Relaxed structures: Ca2SeTe

In Ca2SeTe, every Ca atom was replaced by Mg, Zn, Sr or Cd. Each began in the structure of Ca2SeTe, and the atoms and the lattice relaxed within its symmetry.

Ca2SeTe (R-3m), relaxed in LDA (GPAW):
{"group": "R-3m", "cell": {"a": 4.242, "c": 20.875}, "sites": [["Ca", "6c", 0, 0, 0.2444], ["Se", "3b", 0, 0, 0.5], ["Te", "3a", 0, 0, 0]]}

Sr2SeTe (R-3m), held on the lattice of Ca2SeTe, relaxed in r2SCAN (our DFT code):
{"group": "R-3m", "cell": {"a": 4.349, "c": 21.388}, "sites": [["Se", "3b", 0, 0, 0.5], ["Sr", "6c", 0, 0, 0.2445], ["Te", "3a", 0, 0, 0]]}

Sr2SeTe (R-3m), held on the lattice of Ca2SeTe, relaxed in PBEsol (our DFT code):
{"group": "R-3m", "cell": {"a": 4.293, "c": 21.129}, "sites": [["Se", "3b", 0, 0, 0.5], ["Sr", "6c", 0, 0, 0.2445], ["Te", "3a", 0, 0, 0]]}

Sr2SeTe (R-3m), held on the lattice of Ca2SeTe, relaxed in LDA (GPAW):
{"group": "R-3m", "cell": {"a": 4.242, "c": 20.877}, "sites": [["Se", "3b", 0, 0, 0.5], ["Sr", "6c", 0, 0, 0.2444], ["Te", "3a", 0, 0, 0]]}
